Crystal record: PbFe2O3 (P21/m)

The starting structure is that of CaCu2O3 (Pmmn), with Cu replaced by Fe, and Ca replaced by Pb.

VASP relaxed the atoms and the lattice in PBE+U, with PBE PAW potentials (O, Fe_pv, Pb_d), a 520 eV cutoff, Gaussian smearing of 0.05 eV, U = 5.3 eV on Fe d and 4×4×2 k-points along the computed cell's own vectors. r2SCAN was run once at that geometry, with no U, from the same starting spins. The spins are collinear and spin–orbit coupling is left out, so no moment has an orbital part. An atom's moment is the part within a sphere round it, so the atoms' moments needn't add up to the cell's. In a test, such moments on V to Ni lay typically 0.2 to 0.4 μB from measured ordered moments. In a test, a search of spin orders like the one below ended with antiparallel spins for three in four known antiferromagnets, and with parallel ones for seven in eight ferromagnets.

Computing times, on virtual CPUs of a shared Intel Xeon server
Method | k-points | Work | Runs | Total CPU time
PBE+U (VASP) | 4×4×2 | 1 cell of 24 atoms, relaxed | 10 | 12 h
r2SCAN (VASP) | 4×4×2 | 1 cell of 24 atoms, fixed geometry | 1 | 2.4 h
A total includes any relaxation, mostly from another method's geometry, and further runs for band edges, spin states, other properties or references, whose cells and meshes can differ.

The atoms moved far, or the cell changed much in shape, as it relaxed. So its bonds may not be those of the starting structure. The relaxed crystal lies within 0.1 Å of the higher symmetry Pmmn. In a test of crystals so near a higher symmetry, about one in twenty had stopped over 1 meV per atom short of its minimum. The PBE+U formation energy is against the pure elements, each relaxed by the same method but with no U on Fe. It includes the fitted corrections of Wang et al. (2021) that the Materials Project uses: −0.687 eV for each O and −2.256 eV for each Fe. In a test on known compounds, such values lay typically 0.05 eV per atom from measured enthalpies, and over 0.18 in one case of ten. It doesn't show whether the crystal is stable against other compounds.

The crystal is monoclinic (P21/m). Its 24-atom cell in POSCAR format:
PbFe2O3
1.0
4.0567 0 4.3002
4.0492 0 -4.2932
0 11.9212 0
O Fe Pb
12 8 4
Direct
0.6938 0.8046 0
0.0562 0.9454 0.5
0.4584 0.5396 0.1707
0.2916 0.2104 0.6707
0.2916 0.2104 0.3293
0.4584 0.5396 0.8293
0.1938 0.3046 0
0.5562 0.4454 0.5
0.9584 0.0396 0.1707
0.7916 0.7104 0.6707
0.7916 0.7104 0.3293
0.9584 0.0396 0.8293
0.0069 0.9956 0.663
0.0069 0.9956 0.337
0.7431 0.7544 0.837
0.7431 0.7544 0.163
0.5069 0.4956 0.663
0.5069 0.4956 0.337
0.2431 0.2544 0.837
0.2431 0.2544 0.163
0.2989 0.6996 0
0.4511 0.0504 0.5
0.7989 0.1996 0
0.9511 0.5504 0.5

Spin moments in μB, in the same order of atoms:
PBE+U: 0.00 0.00 0.03 −0.03 0.03 −0.03 0.00 0.00 −0.03 0.03 −0.03 0.03 3.70 −3.70 3.70 −3.70 −3.70 3.70 −3.70 3.70 0.00 0.00 0.00 0.00
r2SCAN: 0.00 0.00 0.06 −0.06 0.06 −0.06 0.00 0.00 −0.06 0.06 −0.06 0.06 3.58 −3.58 3.58 −3.58 −3.58 3.58 −3.58 3.58 0.00 0.00 0.00 0.00

Net spin moment of the 24-atom cell: PBE+U gives 0.00 μB, r2SCAN gives 0.00 μB
Formation energy: PBE+U gives −1.385 eV/atom
Volume: PBE+U gives 17.30 Å³ per atom

In PBE+U the state given has antiparallel spins that cancel, and a gap at the computed k-points. Its spins started with sizes of 5 μB on Fe. The cell was doubled to hold this order. The crystal was first relaxed from a start with parallel spins, and two other patterns of signs were then tried at that geometry. The lower lay 44 meV per atom of Fe below the first state, so it was relaxed in its turn and is the one given. The first had parallel spins, with a net moment of 32.00 μB for this cell. An order that wasn't tried may lie lower. The relaxation kept the symmetry of the atoms and their starting spins. Any distortions of under 0.02 Å were then averaged out. The crystal started in the space group Pmmn and ended in P21/m. That change may belong to this one state at 0 K, and need not be seen in a sample.